Relaxed structures: Co4InS8

Films of Co4InS8 with (001) faces were cut to different thicknesses. Each has the bulk's composition, and bare surfaces. Indices refer to the conventional cell of the ordered crystal (F-43m). The in-plane lattice was held at the bulk's, and all atoms relaxed.

The (001) surface of Co4InS8 (F-43m), 4.8 Å film, spin-polarized, relaxed in PBEsol:
13
Lattice="6.8101 0 0 0 6.8101 0 0 0 15.795" pbc="T T F"
S 0 1.331 6.516
S 0 5.479 6.516
S 3.405 1.287 6.662
S 3.405 5.523 6.662
Co 1.641 0 7.172
Co 5.169 0 7.172
In 3.405 3.405 7.897
Co 0 1.641 8.623
Co 0 5.169 8.623
S 1.287 3.405 9.133
S 5.523 3.405 9.133
S 1.331 0 9.279
S 5.479 0 9.279

The (001) surface of Co4InS8 (F-43m), 9.6 Å film, relaxed in PBEsol:
26
Lattice="6.8101 0 0 0 6.8101 0 0 0 20.6105" pbc="T T F"
S 3.405 1.327 6.467
S 3.405 5.483 6.467
S 0 1.424 6.905
S 0 5.386 6.905
Co 1.682 0 6.972
Co 5.129 0 6.972
In 3.405 3.405 7.742
S 1.466 0 9.071
S 5.344 0 9.071
Co 0 1.617 9.148
Co 0 5.193 9.148
S 1.441 3.405 9.264
S 5.37 3.405 9.264
S 0 1.965 11.347
S 0 4.846 11.347
S 3.405 1.939 11.54
Co 1.788 3.405 11.463
Co 5.022 3.405 11.463
S 3.405 4.871 11.54
In 0 0 12.868
Co 3.405 1.723 13.638
Co 3.405 5.087 13.638
S 1.981 3.405 13.705
S 4.829 3.405 13.705
S 2.078 0 14.144
S 4.732 0 14.144

The (001) surface of Co4InS8 (F-43m), 14.4 Å film, relaxed in PBEsol:
39
Lattice="6.8101 0 0 0 6.8101 0 0 0 25.426" pbc="T T F"
S 3.405 1.327 6.464
S 3.405 5.483 6.464
S 0 1.418 6.893
S 0 5.392 6.893
Co 1.686 0 6.986
Co 5.124 0 6.986
In 3.405 3.405 7.749
S 1.471 0 9.085
S 5.339 0 9.085
Co 0 1.619 9.133
Co 0 5.191 9.133
S 1.456 3.405 9.27
S 5.354 3.405 9.27
S 0 1.994 11.326
S 0 4.816 11.326
Co 1.763 3.405 11.528
Co 5.047 3.405 11.528
S 3.405 1.944 11.696
S 3.405 4.866 11.696
In 0 0 12.713
S 1.944 3.405 13.73
S 4.866 3.405 13.73
Co 3.405 1.763 13.898
Co 3.405 5.047 13.898
S 1.994 0 14.1
S 4.816 0 14.1
S 3.405 1.456 16.156
S 3.405 5.354 16.156
Co 1.619 0 16.293
Co 5.191 0 16.293
S 0 1.471 16.341
S 0 5.339 16.341
In 3.405 3.405 17.677
Co 0 1.686 18.44
Co 0 5.124 18.44
S 1.418 0 18.533
S 5.392 0 18.533
S 1.327 3.405 18.962
S 5.483 3.405 18.962
